Relaxed structures: SnO

In SnO, every Sn atom was replaced by Ni or Ge. Each began in the structure of SnO, and the atoms and the lattice relaxed within its symmetry.

NiO (I4/m), relaxed in r2SCAN+rVV10 (VASP):
{"group": "I4/m", "cell": {"a": 6.687, "c": 3.679}, "sites": [["Ni", "8h", 0.0926, 0.2739, 0], ["O", "8h", 0.1454, 0.3246, 0.5]]}

NiO (I4/m), relaxed in rev-vdW-DF2 (VASP):
{"group": "I4/m", "cell": {"a": 6.768, "c": 3.7}, "sites": [["Ni", "8h", 0.091, 0.2721, 0], ["O", "8h", 0.148, 0.326, 0.5]]}

GeO (I4/m), relaxed in r2SCAN+rVV10 (VASP):
{"group": "I4/m", "cell": {"a": 9.564, "c": 2.935}, "sites": [["Ge", "8h", 0.0504, 0.2685, 0], ["O", "8h", 0.124, 0.6288, 0]]}

GeO (I4/m), relaxed in rev-vdW-DF2 (VASP):
{"group": "I4/m", "cell": {"a": 9.663, "c": 2.987}, "sites": [["Ge", "8h", 0.0489, 0.2685, 0], ["O", "8h", 0.126, 0.6288, 0]]}

NiO (I4/m), held on the lattice of SnO, spin-polarized, relaxed in r2SCAN+rVV10 (VASP):
{"group": "I4/m", "cell": {"a": 10.214, "c": 3.258}, "sites": [["Ni", "8h", 0.0832, 0.375, 0], ["O", "8h", 0.0949, 0.6654, 0]]}

NiO (I4/m), held on the lattice of SnO, spin-polarized, relaxed in rev-vdW-DF2 (VASP):
{"group": "I4/m", "cell": {"a": 10.256, "c": 3.31}, "sites": [["Ni", "8h", 0.0824, 0.3767, 0], ["O", "8h", 0.0977, 0.6602, 0]]}
